Relaxed structures: Al3PAs2

One point defect at a time was put into Al3PAs2: Al vacancy (next to 4 As); P interstitial; H interstitial. The perfect cell has 30 atoms. Its lattice was held, and the atoms relaxed.

Al3PAs2 (I-4m2), relaxed in mBEEF (VASP):
{"group": "I-4m2", "cell": {"a": 3.962, "c": 16.8}, "sites": [["Al", "2a", 0, 0, 0], ["Al", "4e", 0, 0, 0.3295], ["As", "4f", 0, 0.5, 0.0852], ["P", "2d", 0, 0.5, 0.75]]}

Al3PAs2 (I-4m2), relaxed in r2SCAN+D3(BJ) (VASP):
{"group": "I-4m2", "cell": {"a": 3.949, "c": 16.743}, "sites": [["Al", "2a", 0, 0, 0], ["Al", "4e", 0, 0, 0.3295], ["As", "4f", 0, 0.5, 0.0852], ["P", "2d", 0, 0.5, 0.75]]}

A neutral P interstitial in Al3PAs2 (I-4m2), 30-atom cell, spin-polarized, relaxed in r2SCAN (VASP):
31
Lattice="-7.9313 3.9657 0 3.9657 7.9313 0 5.9485 1.9828 -8.4081" pbc="T T T"
P 1.178 12.142 -7.763
As 1.913 7.936 -7.054
As 5.8 7.955 -7.059
As 2.044 3.969 -7.023
As 5.949 4.03 -7.025
As 2.304 11.109 -6.127
Al -0.122 11.899 -5.67
Al 3.991 3.982 -5.589
Al -0.025 7.971 -5.589
Al 3.876 7.955 -5.589
Al 0.354 4.022 -5.305
P -3.935 5.936 -4.311
P 3.902 5.966 -4.258
P -0.143 9.951 -4.272
P 0.007 6.052 -4.175
P 4.053 9.844 -4.14
Al 1.906 10.007 -3.039
Al 2.063 1.895 -2.91
Al -2.014 5.971 -2.901
Al 1.974 6.016 -2.867
Al -2.076 9.903 -2.907
As 1.897 3.919 -1.584
As 1.874 8.084 -1.577
As -5.926 3.93 -1.46
As -2.029 3.98 -1.509
As -2.082 7.956 -1.452
Al -0.057 0.249 -0.23
Al -0.045 3.995 -0.09
Al -4.117 7.954 -0.096
Al -0.066 7.956 -0.068
Al -3.974 3.955 -0.029

A neutral P interstitial in Al3PAs2 (I-4m2), 30-atom cell, spin-polarized, relaxed in PBEsol (GPAW) (doubtful):
31
Lattice="-7.9421 3.971 0 3.971 7.9421 0 5.9565 1.9855 -8.4156" pbc="T T T"
P 1.11 12.142 -7.79
As 1.908 7.943 -7.065
As 5.803 7.962 -7.059
As 2.048 3.969 -7.035
As 5.959 4.032 -7.018
As 2.288 11.075 -6.129
Al -0.125 11.93 -5.662
Al 3.991 3.995 -5.586
Al -0.022 7.99 -5.583
Al 3.866 7.978 -5.592
Al 0.344 4.045 -5.323
P -3.938 5.953 -4.311
P 3.899 5.984 -4.264
P -0.149 9.974 -4.275
P 0.01 6.073 -4.171
P 4.06 9.876 -4.157
Al 1.912 10.036 -3.068
Al 2.07 1.888 -2.918
Al -2.014 5.978 -2.903
Al 1.984 6.026 -2.858
Al -2.089 9.911 -2.914
As 1.906 3.918 -1.586
As 1.893 8.109 -1.582
As -5.931 3.926 -1.46
As -2.019 3.982 -1.511
As -2.071 7.965 -1.452
Al -0.048 0.237 -0.212
Al -0.034 3.994 -0.083
Al -4.102 7.961 -0.097
Al -0.046 7.957 -0.071
Al -3.969 3.954 -0.037

A neutral H interstitial in Al3PAs2 (I-4m2), 30-atom cell, spin-polarized, relaxed in r2SCAN (VASP):
31
Lattice="-7.9313 3.9657 0 3.9657 7.9313 0 5.9485 1.9828 -8.4081" pbc="T T T"
As 2.014 3.97 -7
As 6.002 3.962 -7.029
As 2.037 7.928 -7.015
As 6.02 7.936 -7.026
As 2.029 11.896 -7.001
Al 4.022 3.904 -5.622
Al 0.044 3.961 -5.572
Al 0.047 7.944 -5.594
Al 4.037 7.978 -5.623
Al 0.046 11.904 -5.575
P 4.242 5.943 -4.38
P -0.053 5.958 -4.29
P 0.09 9.914 -4.258
P -3.952 5.942 -4.238
P 4.009 9.916 -4.244
H 3.157 5.945 -3.471
Al 2.012 1.962 -2.92
Al -1.977 5.956 -2.897
Al -1.836 9.913 -2.884
Al 2.039 9.929 -2.916
Al 1.088 5.95 -2.254
As -5.891 3.962 -1.472
As -1.949 3.963 -1.477
As -1.94 7.941 -1.466
As 2.054 3.896 -1.449
As 2.066 7.997 -1.444
Al 0.043 3.973 -0.059
Al -7.854 3.952 -0.025
Al -3.915 3.958 -0.034
Al -3.907 7.945 -0.022
Al 0.058 7.934 -0.049

A neutral H interstitial in Al3PAs2 (I-4m2), 30-atom cell, spin-polarized, relaxed in PBEsol (GPAW):
31
Lattice="-7.9421 3.971 0 3.971 7.9421 0 5.9565 1.9855 -8.4156" pbc="T T T"
As 2.013 3.988 -7.002
As 6.003 3.959 -7.019
As 2.038 7.937 -7.021
As 6.027 7.944 -7.048
As 2.026 11.909 -7
Al 4.016 3.91 -5.614
Al 0.039 3.963 -5.575
Al 0.049 7.96 -5.595
Al 4.044 7.99 -5.631
Al 0.035 11.916 -5.58
P 4.245 5.955 -4.382
P -0.062 5.966 -4.295
P 0.085 9.929 -4.263
P 4.01 9.928 -4.252
P -3.969 5.945 -4.245
H 3.142 5.974 -3.445
Al 2.004 1.956 -2.927
Al -1.998 5.965 -2.911
Al -1.839 9.925 -2.885
Al 2.039 9.949 -2.927
Al 1.173 5.955 -2.317
As -5.901 3.967 -1.472
As -1.94 3.977 -1.483
As -1.93 7.944 -1.469
As 2.055 3.891 -1.441
As 2.067 8.013 -1.441
Al -7.86 3.952 -0.018
Al -3.917 3.969 -0.042
Al 0.043 3.956 -0.047
Al -3.9 7.954 -0.019
Al 0.06 7.963 -0.037

A neutral H interstitial in Al3PAs2 (I-4m2), 30-atom cell, spin-polarized, relaxed in mBEEF (VASP):
31
Lattice="-7.9234 3.9617 0 3.9617 7.9234 0 5.9425 1.9808 -8.4" pbc="T T T"
As 2.011 3.967 -6.987
As 5.998 3.954 -7.024
As 2.036 7.92 -7.007
As 6.017 7.931 -7.021
As 2.026 11.885 -6.995
Al 4.024 3.896 -5.619
Al 0.04 3.958 -5.564
Al 0.047 7.934 -5.588
Al 4.039 7.973 -5.621
Al 0.047 11.895 -5.567
P 4.255 5.937 -4.388
P -0.058 5.952 -4.281
P 0.093 9.904 -4.256
P -3.946 5.937 -4.23
P 4.005 9.905 -4.239
H 3.168 5.939 -3.492
Al 2.011 1.962 -2.916
Al -1.972 5.95 -2.886
Al -1.828 9.903 -2.885
Al 2.037 9.916 -2.911
Al 1.091 5.944 -2.257
As -5.887 3.957 -1.472
As -1.949 3.958 -1.473
As -1.941 7.936 -1.464
As 2.039 3.89 -1.439
As 2.049 7.991 -1.435
Al 0.037 3.968 -0.054
Al -7.851 3.946 -0.03
Al -3.915 3.953 -0.032
Al -3.909 7.937 -0.023
Al 0.05 7.93 -0.044

A neutral H interstitial in Al3PAs2 (I-4m2), 30-atom cell, spin-polarized, relaxed in r2SCAN+D3(BJ) (VASP) (doubtful):
31
Lattice="-7.8971 3.9486 0 3.9486 7.8971 0 5.9228 1.9743 -8.3715" pbc="T T T"
As 5.969 3.935 -6.984
As 1.999 3.962 -6.961
As 2.021 7.892 -6.983
As 5.987 7.901 -7.004
As 2.011 11.844 -6.965
Al 3.995 3.883 -5.589
Al 0.046 7.911 -5.564
Al 4.015 7.952 -5.603
Al 0.035 3.942 -5.545
Al 0.034 11.849 -5.549
P 4.229 5.922 -4.37
P -0.059 5.931 -4.259
P -3.941 5.913 -4.218
P 0.085 9.872 -4.238
P 3.988 9.873 -4.224
H 3.137 5.932 -3.443
Al 1.996 1.949 -2.906
Al -1.983 5.93 -2.88
Al -1.826 9.87 -2.867
Al 2.028 9.891 -2.904
Al 1.307 5.922 -2.398
As -5.876 3.944 -1.462
As -1.942 3.95 -1.467
As -1.936 7.904 -1.457
As 2.023 3.871 -1.421
As 2.035 7.969 -1.422
Al -7.825 3.931 -0.023
Al -3.906 3.944 -0.036
Al 0.025 3.937 -0.038
Al -3.891 7.909 -0.016
Al 0.039 7.915 -0.032
